Relaxed structures: AgCuNiSn

In AgCuNiSn, every Ag atom was replaced by Pd, In or Au. Each began in the structure of AgCuNiSn, and the atoms and the lattice relaxed within its symmetry.

AgCuNiSn (Pmn21), relaxed in rev-vdW-DF2 (VASP):
{"group": "Pmn2_1", "cell": {"a": 4.427, "b": 4.592, "c": 5.952}, "sites": [["Ag", "2a", 0, 0.7021, 0.4994], ["Cu", "2a", 0, 0.1877, 0.748], ["Ni", "2a", 0, 0.1929, 0.2522], ["Sn", "2a", 0, 0.7121, 0.0004]]}

AgCuNiSn (Pmn21), relaxed in LDA (SIESTA):
{"group": "Pmn2_1", "cell": {"a": 4.36, "b": 4.457, "c": 5.879}, "sites": [["Ag", "2a", 0, 0.7118, 0.4997], ["Cu", "2a", 0, 0.1987, 0.7492], ["Ni", "2a", 0, 0.2028, 0.2508], ["Sn", "2a", 0, 0.7167, 0.0002]]}

PdCuNiSn (Pmn21), relaxed in rev-vdW-DF2 (VASP):
{"group": "Pmn2_1", "cell": {"a": 4.398, "b": 4.73, "c": 5.524}, "sites": [["Cu", "2a", 0, 0.1584, 0.7501], ["Ni", "2a", 0, 0.1669, 0.25], ["Pd", "2a", 0, 0.6746, 0.4991], ["Sn", "2a", 0, 0.6806, 0.0008]]}

PdCuNiSn (Pmn21), relaxed in LDA (SIESTA):
{"group": "Pmn2_1", "cell": {"a": 4.321, "b": 4.63, "c": 5.463}, "sites": [["Cu", "2a", 0, 0.1596, 0.7501], ["Ni", "2a", 0, 0.169, 0.2502], ["Pd", "2a", 0, 0.6805, 0.4989], ["Sn", "2a", 0, 0.6799, 0.0008]]}

InCuNiSn (Pmn21), unstable to distortion according to a learned potential, relaxed in rev-vdW-DF2 (VASP):
{"group": "Pmn2_1", "cell": {"a": 4.171, "b": 5.059, "c": 6.619}, "sites": [["Cu", "2a", 0, 0.1912, 0.7473], ["In", "2a", 0, 0.7142, 0.5146], ["Ni", "2a", 0, 0.1111, 0.2548], ["Sn", "2a", 0, 0.7289, 0.9833]]}

InCuNiSn (Pmn21), unstable to distortion according to a learned potential, relaxed in LDA (SIESTA):
{"group": "Pmn2_1", "cell": {"a": 4.195, "b": 4.898, "c": 6.298}, "sites": [["Cu", "2a", 0, 0.1748, 0.7458], ["In", "2a", 0, 0.7097, 0.507], ["Ni", "2a", 0, 0.1371, 0.2559], ["Sn", "2a", 0, 0.7214, 0.9914]]}

AuCuNiSn (Pmn21), relaxed in rev-vdW-DF2 (VASP):
{"group": "Pmn2_1", "cell": {"a": 4.408, "b": 4.705, "c": 5.876}, "sites": [["Au", "2a", 0, 0.6897, 0.4986], ["Cu", "2a", 0, 0.1704, 0.7482], ["Ni", "2a", 0, 0.1762, 0.2527], ["Sn", "2a", 0, 0.6996, 0.0005]]}

AuCuNiSn (Pmn21), relaxed in LDA (SIESTA):
{"group": "Pmn2_1", "cell": {"a": 4.356, "b": 4.555, "c": 5.836}, "sites": [["Au", "2a", 0, 0.6998, 0.4993], ["Cu", "2a", 0, 0.1824, 0.7491], ["Ni", "2a", 0, 0.1861, 0.2515], ["Sn", "2a", 0, 0.7065, 0.0001]]}

InCuNiSn (Pmn21), held on the lattice of AgCuNiSn, relaxed in PBE (GPAW):
{"group": "Pmn2_1", "cell": {"a": 4.455, "b": 4.646, "c": 5.98}, "sites": [["Cu", "2a", 0, 0.1798, 0.7492], ["In", "2a", 0, 0.708, 0.4998], ["Ni", "2a", 0, 0.1814, 0.251], ["Sn", "2a", 0, 0.7105, 0]]}

InCuNiSn (Pmn21), held on the lattice of AgCuNiSn, relaxed in rev-vdW-DF2 (VASP):
{"group": "Pmn2_1", "cell": {"a": 4.428, "b": 4.592, "c": 5.952}, "sites": [["Cu", "2a", 0, 0.1816, 0.7494], ["In", "2a", 0, 0.7087, 0.4999], ["Ni", "2a", 0, 0.1818, 0.2507], ["Sn", "2a", 0, 0.7104, 0]]}

InCuNiSn (Pmn21), held on the lattice of AgCuNiSn, relaxed in LDA (SIESTA):
{"group": "Pmn2_1", "cell": {"a": 4.361, "b": 4.456, "c": 5.877}, "sites": [["Cu", "2a", 0, 0.1845, 0.7499], ["In", "2a", 0, 0.7095, 0.4999], ["Ni", "2a", 0, 0.1835, 0.2502], ["Sn", "2a", 0, 0.71, 0]]}
